Mg2In (Pmmn)

The starting structure is a calculated one from the Alexandria database (agm002096855).

How was it computed?
We optimised the atoms and lattice with plane-wave PBEsol in our DFT code, keeping the symmetry. For comparison we relaxed it with the machine-learned potential MACE-MPA-0.

Computing times, on virtual CPUs of a shared AMD EPYC server
Method | k-points | One run
PBEsol (our DFT code) | 10×7×4 | 33 s on 1 CPU
r2SCAN+rVV10 (VASP) | 10×7×4 | not given
mBEEF (VASP) | 10×7×4 | not given
HSE06 (our DFT code) | 8×6×3 | 91 s on 2 CPUs
MACE-MPA-0 | n/a | under 1 s on 1 CPU
One run is the wall time to compute the 6-atom cell from scratch, at fixed geometry with those k-points, plus any analysis of its bands, orbitals and charges, which differs between methods.

PBEsol: This metal's shear constants change too much with the k-mesh or smearing to give. The plasma energy is the unscreened one, from the bands' slopes on the Fermi surface, which was sampled on a fine grid of its own, and not on the k-mesh. It is not the plasmon's energy, which is shifted by transitions between bands. Among metals that have been measured, Drude fits to optical data mostly come within 10% of such values for simple and noble metals. They are up to about 40% lower for transition metals and their compounds, and lower still for strongly correlated ones. The mean over directions is a root mean square. The resistivity is only the part that phonons cause in a perfect, ordered crystal, by the Boltzmann equation with harmonic phonons and no thermal expansion. In tests, half of 74 compounds measured 1.1 to 2 times r2SCAN's value, or 1.2 to 2.1 times PBEsol's, in part from their defects. A quarter measured more, carbides often several times as much, and a few about a third less than was computed. The mean over directions is the inverse of the mean conductivity, and is near a polycrystal's value.

What does the calculation predict?
Formation energy (eV/atom): PBEsol gives −0.103, MACE-MPA-0 gives −0.083
Volume per atom (Å³): PBEsol gives 22.50, MACE-MPA-0 gives 23.25
Resistivity from phonons at 300 K (mean over directions), in μΩ cm: PBEsol gives 9.16
Drude plasma energy (mean over directions), in eV: PBEsol gives 6.68

It has no band gap in PBEsol. It has none in HSE06 either.

What is known of its stability?
At 0 K, PBEsol finds no imaginary vibration in a supercell of 144 atoms.

Where are the atoms?
The crystal is orthorhombic (Pmmn). Its primitive cell in POSCAR format:
Mg2In
1.0
3.3659 0 0
0 4.8468 0
0 0 8.2761
Mg In
4 2
Direct
0 0 0.1131
0.5 0.5 0.8869
0 0.5 0.55
0.5 0 0.45
0 0 0.7602
0.5 0.5 0.2398